Relaxed structures: CsLiZrF6

Films of CsLiZrF6 with (11-20) faces were cut to different thicknesses. Each has the bulk's composition, and bare surfaces. The in-plane lattice was held at the bulk's, and all atoms relaxed.

The (11-20) surface of CsLiZrF6 (P312), 5.5 Å film, relaxed in HSE06 (VASP):
18
Lattice="6.5164 0 0 0 9.5361 0 0 0 17.9338" pbc="T T F"
F 3.721 8.3 5.588
F 1.334 7.007 6.702
Zr 2.91 8.019 7.305
F 1.945 0.255 7.549
Cs 6.41 4.648 7.695
F 3.985 6.35 7.76
F 4.317 9.16 8.315
Li 3.306 1.19 8.474
F 4.267 2.752 8.682
F 2.249 7.52 9.252
Li 3.21 5.958 9.46
F 2.2 4.392 9.619
F 2.531 1.581 10.174
Cs 0.106 9.416 10.239
F 4.571 5.023 10.385
Zr 3.607 3.251 10.629
F 5.182 2.239 11.232
F 2.795 3.532 12.346

The (11-20) surface of CsLiZrF6 (P312), 5.5 Å film, relaxed in PBEsol (Quantum ESPRESSO):
18
Lattice="6.4107 0 0 0 9.486 0 0 0 17.9338" pbc="T T F"
F 3.621 8.276 5.599
F 1.234 6.99 6.706
Zr 2.821 7.971 7.313
F 1.873 0.26 7.59
F 3.886 6.295 7.748
Cs 6.295 4.667 7.776
F 4.25 9.077 8.329
Li 3.274 1.175 8.476
F 4.258 2.72 8.677
F 2.152 7.463 9.256
Li 3.137 5.918 9.458
F 2.161 4.334 9.605
F 2.525 1.552 10.186
Cs 0.115 9.41 10.158
F 4.538 5.003 10.344
Zr 3.59 3.228 10.621
F 5.177 2.247 11.228
F 2.79 3.533 12.335

The (11-20) surface of CsLiZrF6 (P312), 5.5 Å film, relaxed in r2SCAN (VASP):
18
Lattice="6.4922 0 0 0 9.4184 0 0 0 17.9338" pbc="T T F"
F 3.677 8.25 5.572
F 1.231 6.99 6.616
Zr 2.838 7.921 7.272
F 1.929 0.3 7.593
Cs 6.389 4.635 7.745
F 3.868 6.207 7.695
F 4.281 8.976 8.339
Li 3.337 1.151 8.516
F 4.36 2.662 8.735
F 2.132 7.372 9.198
Li 3.155 5.86 9.418
F 2.211 4.266 9.595
F 2.624 1.498 10.239
Cs 0.103 9.344 10.188
F 4.563 5.009 10.341
Zr 3.654 3.211 10.661
F 5.261 2.281 11.318
F 2.815 3.541 12.362

The (11-20) surface of CsLiZrF6 (P312), 8.2 Å film, relaxed in HSE06 (VASP):
27
Lattice="6.5164 0 0 0 9.5361 0 0 0 20.6693" pbc="T T F"
F 3.997 6.809 6.195
F 1.58 3.108 6.487
F 2.572 9.505 6.523
Li 2.26 1.704 7.094
Cs 6.388 4.83 7.436
Zr 3.449 8.05 7.544
F 4.858 9.311 7.969
F 1.709 7.68 8.363
F 2.495 1.589 9.02
F 4.191 6.973 9.092
F 4.951 2.848 9.29
F 2.481 4.532 9.328
Cs 0 0.252 10.335
Zr 3.258 2.953 10.335
Li 3.258 5.961 10.335
F 4.035 4.532 11.341
F 1.565 2.848 11.379
F 4.022 1.589 11.649
F 2.326 6.973 11.578
F 4.808 7.68 12.306
F 1.658 9.311 12.7
Zr 3.068 8.05 13.126
Cs 0.128 4.83 13.233
Li 4.256 1.704 13.575
F 3.944 9.505 14.146
F 4.936 3.108 14.183
F 2.519 6.809 14.475

The (11-20) surface of CsLiZrF6 (P312), 8.2 Å film, relaxed in PBEsol (Quantum ESPRESSO):
27
Lattice="6.4107 0 0 0 9.486 0 0 0 20.6693" pbc="T T F"
F 3.955 6.787 6.22
F 2.496 9.448 6.538
F 1.594 3.164 6.55
Li 2.23 1.714 7.106
Cs 6.271 4.793 7.502
Zr 3.386 8.011 7.571
F 4.764 9.296 8.013
F 1.658 7.627 8.402
F 2.42 1.557 9.03
F 4.149 6.925 9.098
F 4.875 2.789 9.259
F 2.393 4.49 9.357
Cs 0 0.255 10.335
Zr 3.205 2.914 10.335
Li 3.205 5.918 10.335
F 4.017 4.49 11.312
F 1.536 2.789 11.41
F 3.991 1.557 11.639
F 2.261 6.925 11.571
F 4.753 7.627 12.268
F 1.647 9.296 12.657
Zr 3.024 8.011 13.099
Cs 0.139 4.793 13.167
Li 4.181 1.714 13.564
F 4.817 3.164 14.119
F 3.915 9.448 14.131
F 2.456 6.787 14.449

The (11-20) surface of CsLiZrF6 (P312), 8.2 Å film, relaxed in r2SCAN (VASP):
27
Lattice="6.4922 0 0 0 9.4184 0 0 0 20.6693" pbc="T T F"
F 3.99 6.705 6.285
F 2.47 9.355 6.525
F 1.649 3.152 6.579
Li 2.262 1.684 7.101
Cs 6.355 4.812 7.552
Zr 3.414 7.977 7.6
F 4.814 9.284 7.936
F 1.691 7.557 8.459
F 2.522 1.477 9.006
F 4.219 6.957 9.167
F 4.977 2.761 9.344
F 2.508 4.461 9.305
Cs 0 0.153 10.335
Zr 3.246 2.867 10.335
Li 3.246 5.89 10.335
F 1.515 2.761 11.325
F 3.984 4.461 11.364
F 2.273 6.957 11.502
F 3.971 1.477 11.663
F 4.802 7.557 12.211
F 1.678 9.284 12.733
Cs 0.137 4.812 13.117
Zr 3.078 7.977 13.07
Li 4.23 1.684 13.569
F 4.843 3.152 14.091
F 4.022 9.355 14.145
F 2.502 6.705 14.384
